Relaxed structures: SiC

Shear strain was applied to SiC between [0001] and [1-100]. The strain is the decrease of the right angle between them, in hundredths of a radian. Only the atoms relaxed in the strained cells.

SiC (P3m1), +1.12% shear strain between [0001] and [1-100], relaxed in PBEsol (VASP):
{"group": "Cm", "cell": {"a": 5.335, "b": 3.08, "c": 12.6, "beta": 90.64}, "sites": [["C", "2a", 0.0006, 0, 0.0495], ["C", "2a", 0.1669, 0.5, 0.2499], ["C", "2a", 0.1671, 0.5, 0.8499], ["C", "2a", 0.3335, 0, 0.6501], ["C", "2a", 0.5, 0.5, 0.4504], ["Si", "2a", 0.1661, 0.5, 0.4002], ["Si", "2a", 0.1666, 0.5, 0.9998], ["Si", "2a", 0.3332, 0, 0.8001], ["Si", "2a", 0.4996, 0.5, 0.6003], ["Si", "2a", 0.4996, 0.5, 0.1999]]}

SiC (P3m1), +1.12% shear strain between [0001] and [1-100], relaxed in LDA (GPAW):
{"group": "Cm", "cell": {"a": 5.306, "b": 3.063, "c": 12.532, "beta": 90.64}, "sites": [["C", "2a", 0, 0, 0.4504], ["C", "2a", 0.0006, 0, 0.0495], ["C", "2a", 0.1669, 0.5, 0.2499], ["C", "2a", 0.1671, 0.5, 0.8499], ["C", "2a", 0.3336, 0, 0.6501], ["Si", "2a", 0.1661, 0.5, 0.4002], ["Si", "2a", 0.1666, 0.5, 0.9998], ["Si", "2a", 0.3332, 0, 0.8001], ["Si", "2a", 0.4996, 0.5, 0.6003], ["Si", "2a", 0.4996, 0.5, 0.1998]]}

SiC (P3m1), +2.25% shear strain between [0001] and [1-100], relaxed in PBEsol (VASP):
{"group": "Cm", "cell": {"a": 5.335, "b": 3.08, "c": 12.601, "beta": 91.29}, "sites": [["C", "2a", 0.0014, 0, 0.0495], ["C", "2a", 0.167, 0.5, 0.2499], ["C", "2a", 0.1677, 0.5, 0.8499], ["C", "2a", 0.3337, 0, 0.6501], ["C", "2a", 0.4999, 0.5, 0.4503], ["Si", "2a", 0.1654, 0.5, 0.4002], ["Si", "2a", 0.1667, 0.5, 0.9998], ["Si", "2a", 0.3331, 0, 0.8001], ["Si", "2a", 0.4992, 0.5, 0.1999], ["Si", "2a", 0.4992, 0.5, 0.6003]]}

SiC (P3m1), +2.25% shear strain between [0001] and [1-100], relaxed in LDA (GPAW):
{"group": "Cm", "cell": {"a": 5.306, "b": 3.063, "c": 12.533, "beta": 91.29}, "sites": [["C", "2a", 0.0013, 0, 0.0495], ["C", "2a", 0.167, 0.5, 0.2499], ["C", "2a", 0.1677, 0.5, 0.8499], ["C", "2a", 0.3338, 0, 0.6501], ["C", "2a", 0.4999, 0.5, 0.4504], ["Si", "2a", 0.1654, 0.5, 0.4002], ["Si", "2a", 0.1667, 0.5, 0.9998], ["Si", "2a", 0.3331, 0, 0.8001], ["Si", "2a", 0.4992, 0.5, 0.1998], ["Si", "2a", 0.4992, 0.5, 0.6003]]}

SiC (P3m1), +3.38% shear strain between [0001] and [1-100], relaxed in PBEsol (VASP):
{"group": "Cm", "cell": {"a": 5.336, "b": 3.08, "c": 12.602, "beta": 91.94}, "sites": [["C", "2a", 0.0022, 0, 0.0495], ["C", "2a", 0.1671, 0.5, 0.2499], ["C", "2a", 0.1683, 0.5, 0.8499], ["C", "2a", 0.3339, 0, 0.6501], ["C", "2a", 0.4997, 0.5, 0.4503], ["Si", "2a", 0.1646, 0.5, 0.4002], ["Si", "2a", 0.1668, 0.5, 0.9998], ["Si", "2a", 0.3331, 0, 0.8001], ["Si", "2a", 0.4988, 0.5, 0.1998], ["Si", "2a", 0.4988, 0.5, 0.6003]]}

SiC (P3m1), +3.38% shear strain between [0001] and [1-100], relaxed in LDA (GPAW):
{"group": "Cm", "cell": {"a": 5.307, "b": 3.063, "c": 12.534, "beta": 91.94}, "sites": [["C", "2a", 0.0022, 0, 0.0495], ["C", "2a", 0.1671, 0.5, 0.2499], ["C", "2a", 0.1682, 0.5, 0.8499], ["C", "2a", 0.334, 0, 0.6501], ["C", "2a", 0.4998, 0.5, 0.4504], ["Si", "2a", 0.1647, 0.5, 0.4002], ["Si", "2a", 0.1668, 0.5, 0.9998], ["Si", "2a", 0.3331, 0, 0.8001], ["Si", "2a", 0.4988, 0.5, 0.1998], ["Si", "2a", 0.4988, 0.5, 0.6003]]}
